Relaxed structures: GaN

A uniaxial stress strained GaN along [111]. Positive strain is tensile. The atoms and the rest of the lattice relaxed, so that the only stress is the imposed one.

GaN (F-43m), +0.5% uniaxial strain along [111], relaxed in PBEsol (VASP):
{"group": "R3m", "cell": {"a": 3.177, "c": 7.827}, "sites": [["Ga", "3a", 0, 0, 0.9997], ["N", "3a", 0, 0, 0.7503]]}

GaN (F-43m), +1% uniaxial strain along [111], relaxed in PBEsol (VASP):
{"group": "R3m", "cell": {"a": 3.174, "c": 7.866}, "sites": [["Ga", "3a", 0, 0, 0.9994], ["N", "3a", 0, 0, 0.7506]]}

GaN (F-43m), +1.5% uniaxial strain along [111], relaxed in PBEsol (VASP):
{"group": "R3m", "cell": {"a": 3.171, "c": 7.905}, "sites": [["Ga", "3a", 0, 0, 0.0008], ["N", "3a", 0, 0, 0.2492]]}

GaN (F-43m), +1.5% uniaxial strain along [111], other dimensions held, relaxed in PBEsol (VASP):
{"group": "R3m", "cell": {"a": 3.18, "c": 7.905}, "sites": [["Ga", "3a", 0, 0, 0.9993], ["N", "3a", 0, 0, 0.7507]]}
